Relaxed structures: Fe3Ge

Films of Fe3Ge with (110) faces were cut to different thicknesses. Each has the bulk's composition, and bare surfaces. The in-plane lattice was held at the bulk's, and all atoms relaxed.

The (110) surface of Fe3Ge (Fm-3m), 4.0 Å film, spin-polarized, relaxed in r2SCAN:
8
Lattice="4.0662 0 0 0 5.7505 0 0 0 14.991" pbc="T T F"
Ge 2.033 0 6.183
Fe 2.033 2.875 6.351
Fe 0 1.365 6.67
Fe 0 4.386 6.67
Fe 2.033 1.51 8.32
Fe 2.033 4.24 8.32
Fe 0 0 8.64
Ge 0 2.875 8.807

The (110) surface of Fe3Ge (Fm-3m), 4.0 Å film, spin-polarized, relaxed in PBEsol:
8
Lattice="3.9823 0 0 0 5.6318 0 0 0 14.991" pbc="T T F"
Ge 1.991 0 6.215
Fe 1.991 2.816 6.332
Fe 0 1.368 6.704
Fe 0 4.264 6.704
Fe 1.991 1.448 8.287
Fe 1.991 4.184 8.287
Fe 0 0 8.659
Ge 0 2.816 8.776

The (110) surface of Fe3Ge (Fm-3m), 6.0 Å film, spin-polarized, relaxed in r2SCAN:
12
Lattice="4.0662 0 0 0 5.7505 0 0 0 16.9819" pbc="T T F"
Ge 2.033 0 6.34
Fe 0 1.464 6.394
Fe 0 4.287 6.394
Fe 2.033 2.875 6.61
Fe 0 0 8.491
Fe 2.033 1.389 8.491
Ge 0 2.875 8.491
Fe 2.033 4.362 8.491
Fe 2.033 2.875 10.371
Ge 2.033 0 10.642
Fe 0 1.464 10.588
Fe 0 4.287 10.588

The (110) surface of Fe3Ge (Fm-3m), 6.0 Å film, spin-polarized, relaxed in PBEsol:
12
Lattice="3.9823 0 0 0 5.6318 0 0 0 16.9819" pbc="T T F"
Ge 1.991 0 6.347
Fe 0 1.385 6.532
Fe 0 4.247 6.532
Fe 1.991 2.816 6.556
Fe 0 0 8.491
Fe 1.991 1.372 8.491
Ge 0 2.816 8.491
Fe 1.991 4.26 8.491
Fe 1.991 2.816 10.426
Fe 0 1.385 10.45
Fe 0 4.247 10.45
Ge 1.991 0 10.635

The (110) surface of Fe3Ge (Fm-3m), 8.0 Å film, spin-polarized, relaxed in r2SCAN:
16
Lattice="4.0662 0 0 0 5.7505 0 0 0 18.9729" pbc="T T F"
Ge 2.033 0 6.177
Fe 2.033 2.875 6.414
Fe 0 1.415 6.504
Fe 0 4.335 6.504
Fe 2.033 1.425 8.359
Fe 2.033 4.326 8.359
Fe 0 0 8.564
Ge 0 2.875 8.581
Ge 2.033 0 10.392
Fe 2.033 2.875 10.408
Fe 0 1.451 10.614
Fe 0 4.3 10.614
Fe 2.033 1.46 12.469
Fe 2.033 4.29 12.469
Fe 0 0 12.559
Ge 0 2.875 12.796

The (110) surface of Fe3Ge (Fm-3m), 8.0 Å film, spin-polarized, relaxed in PBEsol:
16
Lattice="3.9823 0 0 0 5.6318 0 0 0 18.9729" pbc="T T F"
Ge 1.991 0 6.29
Fe 1.991 2.816 6.454
Fe 0 1.377 6.588
Fe 0 4.255 6.588
Fe 1.991 1.405 8.397
Fe 1.991 4.227 8.397
Fe 0 0 8.559
Ge 0 2.816 8.565
Ge 1.991 0 10.408
Fe 1.991 2.816 10.414
Fe 0 1.411 10.576
Fe 0 4.221 10.576
Fe 1.991 1.439 12.385
Fe 1.991 4.193 12.385
Fe 0 0 12.519
Ge 0 2.816 12.683
